Relaxed structures: AuAg3In

Films of AuAg3In with (11-20) faces were cut to different thicknesses. Each has the bulk's composition, and bare surfaces. The in-plane lattice was held at the bulk's, and all atoms relaxed.

AuAg3In (R3m), relaxed in r2SCAN:
{"group": "R3m", "cell": {"a": 3.007, "c": 35.529}, "sites": [["Ag", "3a", 0, 0, 0.4031], ["Ag", "3a", 0, 0, 0.5972], ["Ag", "3a", 0, 0, 0.8008], ["Au", "3a", 0, 0, 0.199], ["In", "3a", 0, 0, 0.9999]]}

The (11-20) surface of AuAg3In (R3m), 5.9 Å film, relaxed in r2SCAN:
20
Lattice="11.9699 0.0003 0 -0.7554 5.1526 0 0 0 17.4563" pbc="T T F"
In -0.338 2.511 6.015
Ag 9.521 0.445 6.625
Ag 4.491 1.685 6.681
Ag 1.746 4.619 6.653
Au 6.657 3.636 6.947
Au 7.023 1.06 7.565
In 11.213 5.094 7.843
Ag 2.042 2.049 7.895
Ag 9.196 2.994 7.888
Ag 4.144 4.248 7.967
Ag 4.522 1.672 9.489
Ag 9.574 0.418 9.568
In 11.591 2.517 9.613
Ag 1.664 4.626 9.561
Au 6.645 3.636 9.891
Au 7.035 1.06 10.51
Ag 2.124 2.042 10.803
Ag 9.143 3.022 10.831
Ag 4.113 4.261 10.775
In -0.716 5.087 11.442

The (11-20) surface of AuAg3In (R3m), 5.9 Å film, relaxed in PBEsol:
20
Lattice="11.8247 -0.0001 0 -0.7464 5.0914 0 0 0 17.4563" pbc="T T F"
In -0.351 2.511 6.12
Ag 9.367 0.486 6.644
Ag 4.481 1.608 6.697
Ag 1.731 4.555 6.68
Au 6.57 3.579 6.854
Au 6.943 1.038 7.773
In 11.069 5.06 7.846
Ag 2.042 2.016 7.906
Ag 9.056 3.01 7.914
Ag 4.11 4.138 7.975
Ag 9.429 0.464 9.542
Ag 4.483 1.592 9.482
In 11.442 2.515 9.611
Ag 1.669 4.562 9.55
Au 6.57 3.584 9.683
Au 6.943 1.033 10.602
Ag 2.104 2.01 10.776
Ag 8.994 3.032 10.812
Ag 4.108 4.154 10.759
In -0.724 5.057 11.337

The (11-20) surface of AuAg3In (R3m), 7.4 Å film, relaxed in r2SCAN:
25
Lattice="11.9699 0.0003 0 -0.7554 5.1526 0 0 0 18.9418" pbc="T T F"
In 11.582 2.565 6.109
Ag 9.376 0.578 6.584
Ag 1.808 4.553 6.632
Ag 4.584 1.573 6.673
Au 6.649 3.616 6.727
In 11.947 0.001 7.695
Ag 2.111 1.996 7.927
Ag 9.139 3.127 7.932
Au 7.011 1.054 7.989
Ag 4.194 4.127 7.999
Ag 9.491 0.581 9.471
Ag 4.52 1.545 9.471
In -0.362 2.57 9.471
Au 6.689 3.627 9.471
Ag 1.75 4.556 9.471
Ag 4.194 4.127 10.943
Au 7.011 1.054 10.952
Ag 2.111 1.996 11.015
Ag 9.139 3.127 11.01
In 11.947 0.001 11.246
Au 6.649 3.616 12.215
Ag 4.584 1.573 12.269
Ag 1.808 4.553 12.309
Ag 9.376 0.578 12.358
In 11.582 2.565 12.833

The (11-20) surface of AuAg3In (R3m), 7.4 Å film, relaxed in PBEsol:
25
Lattice="11.8247 -0.0001 0 -0.7464 5.0914 0 0 0 18.9418" pbc="T T F"
In 11.445 2.534 6.151
Ag 9.269 0.561 6.619
Ag 4.527 1.557 6.701
Au 6.568 3.569 6.748
Ag 1.784 4.509 6.659
In 11.061 5.09 7.714
Au 6.926 1.035 8.01
Ag 2.079 1.987 7.95
Ag 9.029 3.078 7.955
Ag 4.142 4.082 8.019
Ag 9.385 0.556 9.471
Ag 4.468 1.531 9.471
In -0.357 2.539 9.471
Au 6.6 3.578 9.471
Ag 1.716 4.523 9.471
Au 6.926 1.035 10.931
Ag 4.142 4.082 10.923
Ag 2.079 1.987 10.991
Ag 9.029 3.078 10.987
In 11.061 5.09 11.228
Ag 4.527 1.557 12.24
Au 6.568 3.569 12.194
Ag 9.269 0.561 12.323
Ag 1.784 4.509 12.283
In 11.445 2.534 12.791

The (11-20) surface of AuAg3In (R3m), 8.9 Å film, relaxed in r2SCAN:
30
Lattice="11.9699 0.0003 0 -0.7554 5.1526 0 0 0 20.4272" pbc="T T F"
In -0.369 2.565 6.084
Ag 9.379 0.538 6.584
Ag 4.588 1.596 6.687
Ag 1.825 4.597 6.663
Au 6.635 3.638 6.825
In 11.19 5.148 7.638
Au 7.021 1.062 7.948
Ag 2.113 2.025 7.91
Ag 9.139 3.095 7.914
Ag 4.18 4.145 8.035
In -0.374 2.57 9.406
Ag 9.485 0.527 9.489
Ag 4.535 1.546 9.497
Ag 1.748 4.586 9.523
Au 6.65 3.586 9.616
Au 7.028 1.01 10.812
Ag 2.125 2.01 10.904
Ag 9.108 3.103 10.938
Ag 4.157 4.122 10.931
In -0.752 5.146 11.021
Ag 4.558 1.568 12.392
Ag 9.517 0.519 12.513
Au 6.643 3.638 12.48
Ag 1.735 4.601 12.518
In 11.568 2.571 12.79
Au 7.012 1.062 13.603
Ag 4.21 4.172 13.74
Ag 2.203 2.02 13.764
Ag 9.001 3.115 13.843
In -0.746 5.142 14.344

The (11-20) surface of AuAg3In (R3m), 8.9 Å film, relaxed in PBEsol:
30
Lattice="11.8247 -0.0001 0 -0.7464 5.0914 0 0 0 20.4272" pbc="T T F"
In -0.37 2.536 6.095
Ag 9.267 0.529 6.627
Ag 4.53 1.57 6.729
Ag 1.797 4.54 6.695
Au 6.555 3.578 6.839
In 11.057 5.088 7.667
Ag 2.082 2.004 7.947
Ag 9.028 3.055 7.948
Au 6.935 1.036 7.993
Ag 4.131 4.093 8.059
In -0.367 2.544 9.412
Ag 9.382 0.519 9.5
Ag 4.485 1.533 9.509
Ag 1.718 4.547 9.525
Au 6.573 3.558 9.6
Au 6.946 1.012 10.827
Ag 2.091 2.001 10.902
Ag 9.008 3.065 10.927
Ag 4.111 4.078 10.918
In -0.74 5.089 11.015
Ag 4.504 1.548 12.368
Au 6.562 3.582 12.434
Ag 9.401 0.51 12.479
Ag 1.708 4.549 12.48
In 11.431 2.542 12.76
Au 6.928 1.033 13.588
Ag 2.17 1.994 13.732
Ag 4.157 4.116 13.698
Ag 8.894 3.075 13.8
In -0.743 5.082 14.333

The (11-20) surface of AuAg3In (R3m), 10.4 Å film, relaxed in r2SCAN:
35
Lattice="11.9699 0.0003 0 -0.7554 5.1526 0 0 0 21.9127" pbc="T T F"
In -0.373 2.576 5.947
Ag 9.329 0.615 6.548
Ag 1.833 4.534 6.624
Ag 4.611 1.565 6.704
Au 6.634 3.646 6.805
In 11.93 0.007 7.47
Ag 2.133 1.983 7.935
Ag 9.13 3.141 7.929
Au 7.019 1.067 8.035
Ag 4.186 4.128 8.039
In -0.363 2.568 9.31
Ag 9.466 0.552 9.469
Ag 4.542 1.541 9.52
Ag 1.763 4.577 9.49
Au 6.663 3.602 9.574
Au 7.013 1.021 10.956
Ag 2.119 2.017 10.956
Ag 9.129 3.104 10.956
Ag 4.178 4.109 10.956
In 11.203 5.148 10.956
Au 6.663 3.602 12.339
Ag 9.466 0.552 12.444
Ag 4.542 1.541 12.392
Ag 1.763 4.577 12.423
In -0.363 2.568 12.603
Au 7.019 1.067 13.877
Ag 4.186 4.128 13.873
Ag 2.133 1.983 13.978
Ag 9.13 3.141 13.983
In 11.93 0.007 14.442
Au 6.634 3.646 15.108
Ag 4.611 1.565 15.208
Ag 1.833 4.534 15.289
Ag 9.329 0.615 15.365
In -0.373 2.576 15.966

The (11-20) surface of AuAg3In (R3m), 10.4 Å film, relaxed in PBEsol:
35
Lattice="11.8247 -0.0001 0 -0.7464 5.0914 0 0 0 21.9127" pbc="T T F"
In -0.373 2.544 5.981
Ag 9.233 0.594 6.61
Ag 1.802 4.485 6.674
Ag 4.551 1.543 6.75
Au 6.55 3.591 6.831
In 11.793 0.006 7.572
Ag 2.107 1.971 7.974
Ag 9.011 3.091 7.968
Au 6.932 1.042 8.071
Ag 4.136 4.079 8.076
In -0.359 2.544 9.313
Ag 9.36 0.537 9.491
Ag 4.491 1.527 9.538
Ag 1.734 4.54 9.508
Au 6.579 3.561 9.579
In 11.818 0 10.956
Au 6.932 1.012 10.956
Ag 2.087 2.009 10.956
Ag 9.022 3.063 10.956
Ag 4.127 4.068 10.956
Au 6.579 3.561 12.333
Ag 9.36 0.537 12.421
Ag 4.491 1.527 12.374
Ag 1.734 4.54 12.405
In -0.359 2.544 12.6
Au 6.932 1.042 13.842
Ag 4.136 4.079 13.837
Ag 2.107 1.971 13.939
Ag 9.011 3.091 13.945
In 11.793 0.006 14.341
Au 6.55 3.591 15.081
Ag 4.551 1.543 15.162
Ag 1.802 4.485 15.239
Ag 9.233 0.594 15.303
In -0.373 2.544 15.932
